Relaxed structures: TaNi7As2

One point defect at a time was put into TaNi7As2: Ta-on-Ni antisite (12-fold site); Ta vacancy. The perfect cell has 50 atoms. Its lattice was held, and the atoms relaxed.

TaNi7As2 (I4/mmm), relaxed in PBEsol:
{"group": "I4/mmm", "cell": {"a": 3.654, "c": 18.936}, "sites": [["As", "4e", 0, 0, 0.3259], ["Ni", "2b", 0, 0, 0.5], ["Ni", "4d", 0, 0.5, 0.25], ["Ni", "8g", 0, 0.5, 0.0943], ["Ta", "2a", 0, 0, 0]]}

TaNi7As2 (I4/mmm), relaxed in r2SCAN+rVV10:
{"group": "I4/mmm", "cell": {"a": 3.653, "c": 18.99}, "sites": [["As", "4e", 0, 0, 0.326], ["Ni", "2b", 0, 0, 0.5], ["Ni", "4d", 0, 0.5, 0.25], ["Ni", "8g", 0, 0.5, 0.0942], ["Ta", "2a", 0, 0, 0]]}

A neutral Ta-on-Ni antisite (12-fold site) in TaNi7As2 (I4/mmm), 50-atom cell, relaxed in r2SCAN:
{"group": "I4/m", "cell": {"a": 8.201, "c": 19.023}, "sites": [["As", "4e", 0, 0, 0.1669], ["As", "16i", 0.0954, 0.2941, 0.3239], ["Ni", "4d", 0, 0.5, 0.25], ["Ni", "8g", 0, 0.5, 0.0976], ["Ni", "8h", 0.1035, 0.2981, 0.5], ["Ni", "16i", 0.0967, 0.8026, 0.405], ["Ni", "16i", 0.0998, 0.802, 0.2454], ["Ni", "16i", 0.1073, 0.7913, 0.0962], ["Ta", "2a", 0, 0, 0], ["Ta", "2b", 0, 0, 0.5], ["Ta", "8h", 0.1008, 0.3101, 0]]}

A neutral Ta-on-Ni antisite (12-fold site) in TaNi7As2 (I4/mmm), 50-atom cell, relaxed in PBEsol:
{"group": "I4/m", "cell": {"a": 8.172, "c": 18.936}, "sites": [["As", "4e", 0, 0, 0.1667], ["As", "16i", 0.0944, 0.2927, 0.3238], ["Ni", "4d", 0, 0.5, 0.25], ["Ni", "8g", 0, 0.5, 0.0981], ["Ni", "8h", 0.1035, 0.2983, 0.5], ["Ni", "16i", 0.097, 0.8026, 0.405], ["Ni", "16i", 0.1001, 0.8018, 0.2447], ["Ni", "16i", 0.1074, 0.7912, 0.0967], ["Ta", "2a", 0, 0, 0], ["Ta", "2b", 0, 0, 0.5], ["Ta", "8h", 0.1003, 0.3094, 0]]}

A neutral Ta-on-Ni antisite (12-fold site) in TaNi7As2 (I4/mmm), 50-atom cell, relaxed in r2SCAN+rVV10:
{"group": "I4/m", "cell": {"a": 8.168, "c": 18.99}, "sites": [["As", "4e", 0, 0, 0.1667], ["As", "16i", 0.0949, 0.2935, 0.3239], ["Ni", "4d", 0, 0.5, 0.25], ["Ni", "8g", 0, 0.5, 0.0978], ["Ni", "8h", 0.1035, 0.2981, 0.5], ["Ni", "16i", 0.0968, 0.8026, 0.405], ["Ni", "16i", 0.0999, 0.8019, 0.2451], ["Ni", "16i", 0.1074, 0.7913, 0.0964], ["Ta", "2a", 0, 0, 0], ["Ta", "2b", 0, 0, 0.5], ["Ta", "8h", 0.1006, 0.31, 0]]}

A neutral Ta vacancy in TaNi7As2 (I4/mmm), 50-atom cell, relaxed in r2SCAN:
{"group": "I4/m", "cell": {"a": 8.201, "c": 19.023}, "sites": [["As", "4e", 0, 0, 0.3288], ["As", "16i", 0.0945, 0.2905, 0.1719], ["Ni", "2b", 0, 0, 0.5], ["Ni", "4d", 0, 0.5, 0.25], ["Ni", "8g", 0, 0.5, 0.0961], ["Ni", "8h", 0.1004, 0.299, 0], ["Ni", "16i", 0.0968, 0.8052, 0.0886], ["Ni", "16i", 0.1013, 0.7983, 0.2543], ["Ni", "16i", 0.1044, 0.7999, 0.4054], ["Ta", "8h", 0.095, 0.3031, 0.5]]}

A neutral Ta vacancy in TaNi7As2 (I4/mmm), 50-atom cell, relaxed in PBEsol:
{"group": "I4/m", "cell": {"a": 8.172, "c": 18.936}, "sites": [["As", "4e", 0, 0, 0.3295], ["As", "16i", 0.0927, 0.288, 0.1721], ["Ni", "2b", 0, 0, 0.5], ["Ni", "4d", 0, 0.5, 0.25], ["Ni", "8g", 0, 0.5, 0.0967], ["Ni", "8h", 0.1005, 0.3001, 0], ["Ni", "16i", 0.0964, 0.8061, 0.0879], ["Ni", "16i", 0.1018, 0.7981, 0.2557], ["Ni", "16i", 0.1052, 0.7993, 0.4049], ["Ta", "8h", 0.0947, 0.3028, 0.5]]}

A neutral Ta vacancy in TaNi7As2 (I4/mmm), 50-atom cell, relaxed in r2SCAN+rVV10:
{"group": "I4/m", "cell": {"a": 8.168, "c": 18.99}, "sites": [["As", "4e", 0, 0, 0.3291], ["As", "16i", 0.0938, 0.2895, 0.1719], ["Ni", "2b", 0, 0, 0.5], ["Ni", "4d", 0, 0.5, 0.25], ["Ni", "8g", 0, 0.5, 0.0963], ["Ni", "8h", 0.1003, 0.2987, 0], ["Ni", "16i", 0.0965, 0.8057, 0.0883], ["Ni", "16i", 0.1015, 0.7982, 0.2548], ["Ni", "16i", 0.1048, 0.7997, 0.4052], ["Ta", "8h", 0.0946, 0.303, 0.5]]}
